Relaxed structures: MoTe2

In a sheet of MoTe2, a fraction x of the Te atoms was replaced by Se. Every composition used one cell of 9 atoms with 6 of these sites, and the atoms and the in-plane lattice relaxed.

A sheet of Mo3Te5Se, relaxed in PBE (VASP):
9
Lattice="5.2691 3.0421 0 -5.2691 3.0421 0 0 0 16.5688" pbc="T T F"
Te 1.756 1.014 6.427
Te -1.756 1.014 6.511
Te 0 4.056 6.511
Mo 0.045 2.002 8.312
Mo 3.468 2.002 8.312
Mo -3.513 2.08 8.312
Se 1.756 1.014 9.923
Te -1.756 1.014 10.126
Te 0 4.056 10.126

A sheet of MoTeSe, relaxed in PBE (VASP):
9
Lattice="5.1431 2.9694 0 -5.1431 2.9694 0 0 0 16.4673" pbc="T T F"
Te 1.714 0.99 6.381
Te 0 3.959 6.381
Se -1.714 0.99 6.664
Mo -3.429 1.979 8.262
Mo 0 1.979 8.262
Mo 3.429 1.98 8.262
Se 1.714 0.99 9.87
Se 0 3.959 9.87
Te -1.714 0.99 10.153

A sheet of Mo3TeSe5, relaxed in PBE (VASP):
9
Lattice="5.0344 2.9066 0 -5.0344 2.9066 0 0 0 16.3659" pbc="T T F"
Te -1.678 0.969 6.324
Se 1.678 0.969 6.548
Se 0 3.875 6.548
Mo -3.381 1.952 8.211
Mo 0.025 1.952 8.211
Mo -1.678 4.815 8.211
Se -1.678 0.969 9.829
Se 1.678 0.969 9.883
Se 0 3.875 9.883
